Computed properties of BiSbO2S2 (Cmmm)

This crystal was modelled from BiTaO2Se2 (Cmmm; itself made from NbO2 by substitution) by replacing Ta by Sb, then replacing Se by S.

Our DFT code relaxed the cell in PBE, with our DFT code's soft PAW datasets, plane waves to 420 eV, Gaussian smearing of 0.1 eV. That geometry also served for r2SCAN (our DFT code). A copy was also relaxed with the machine-learned potential MACE-MPA-0.

Computing times, on virtual CPUs of a shared Intel Xeon (Granite Rapids) server
Method | k-points | One run
PBE (our DFT code) | 6×6×12 | 69 s on 1 CPU
r2SCAN (our DFT code) | 6×6×12 | 89 s on 1 CPU
MACE-MPA-0 | n/a | under 1 s on 1 CPU
One run is the wall time to compute the 6-atom cell from scratch, at fixed geometry with those k-points, plus any analysis of its bands, orbitals and charges, which differs between methods.

The cell's proportions changed by 27% as it relaxed. A machine-learned potential finds that this structure, once disturbed, distorts and gains at least 108 meV per atom. The density of states is a broadened average over interpolated bands, and can be 20% or more from the value at the Fermi level itself. The orbitals' densities at the program's own Fermi level add up to more than the PBE density of states. Two such values in three are over 10% too low, and some by half. The formation energy's elemental references include the S8 molecule.

The crystal is orthorhombic (Cmmm). Its primitive cell in JSON:
{"lattice_angstrom": [[4.5575, -3.7192, 0.0], [4.5575, 3.7192, 0.0], [0.0, 0.0, 3.4633]], "species": ["O", "O", "S", "S", "Sb", "Bi"], "fractional": [[0.3267, 0.6733, 0.0], [0.6733, 0.3267, 0.0], [0.7756, 0.7756, 0.5], [0.2244, 0.2244, 0.5], [0.5, 0.5, 0.5], [0.0, 0.0, 0.0]]}

Formation energy (eV/atom): PBE gives −0.449, MACE-MPA-0 gives −0.592
Volume per atom (Å³): PBE gives 19.57, MACE-MPA-0 gives 19.67
Bulk modulus (GPa): MACE-MPA-0 gives 71
Density of states at E_F (states/eV per atom): PBE gives 0.25, r2SCAN gives 0.14

It has no band gap in PBE, and the states at the Fermi level are mainly S p. Local-orbital PBE in the program SIESTA disagrees on the density of states at E_F, giving 0.45 states/eV per atom.

At 0 K, MACE-MPA-0 finds it unstable, with imaginary vibration at the zone centre (down to 50i cm⁻¹).